Crystal record: Ag3PtGa3Ge2 (P-62m)

This crystal was modelled from Mg3PtGa3Ge2 (P-62m) by replacing Mg by Ag.

r2SCAN: meta-GGA DFT (VASP), gave the structure
PBEsol: plane-wave DFT (VASP), relaxed for itself
PET-MAD-S 1.6: machine-learned potential, relaxed for itself
SCAN+rVV10: meta-GGA DFT (VASP), relaxed for itself

Computing times, on virtual CPUs of a shared Intel Xeon server
Method | k-points | One run
r2SCAN (VASP) | 5×5×8 | not given
r2SCAN (GPAW) | 5×5×8 | 94 s on 6 CPUs
PBEsol (VASP) | 5×5×8 | not given
SCAN+rVV10 (VASP) | 5×5×8 | not given
PET-MAD-S 1.6 | n/a | under 1 s on 1 CPU
One run is the wall time to compute the 9-atom cell from scratch, at fixed geometry with those k-points, plus any analysis of its bands, orbitals and charges, which differs between methods.

The cell's proportions changed by 31% as it relaxed. A machine-learned potential finds that this structure, once disturbed, distorts and gains at least 37 meV per atom. In a related crystal, the density of states at E_F still moved on a denser k-mesh. SCAN+rVV10 is the meta-GGA SCAN with nonlocal correlation for dispersion forces. The density of states is a broadened average over interpolated bands, and can be 20% or more from the value at the Fermi level itself.

The crystal is hexagonal (P-62m). Its primitive cell in fractional coordinates:
a, b, c = 7.333, 7.333, 3.416 Å; α, β, γ = 90°, 90°, 120°
Ag 0 0.6146 0
Ag 0.6146 0 0
Ag 0.3854 0.3854 0
Ga 0 0.2639 0.5
Ga 0.2639 0 0.5
Ga 0.7361 0.7361 0.5
Ge 0.6667 0.3333 0.5
Ge 0.3333 0.6667 0.5
Pt 0 0 0

At 0 K, PET-MAD-S 1.6 finds almost no stiffness against one strain. In r2SCAN it is unstable against its elements.

Property | r2SCAN | PBEsol | PET-MAD-S 1.6 | SCAN+rVV10
Formation energy (eV/atom) | 0.041 | −0.022 | 0.030 | −0.005
Volume per atom (Å³) | 17.68 | 17.18 | 17.54 | 17.18
Density of states at E_F (states/eV per atom) | 0.32 | 0.31 | n/a | 0.32

It has no band gap in r2SCAN. mBEEF in the program VASP has no result, as its relaxation didn't settle in 14 steps.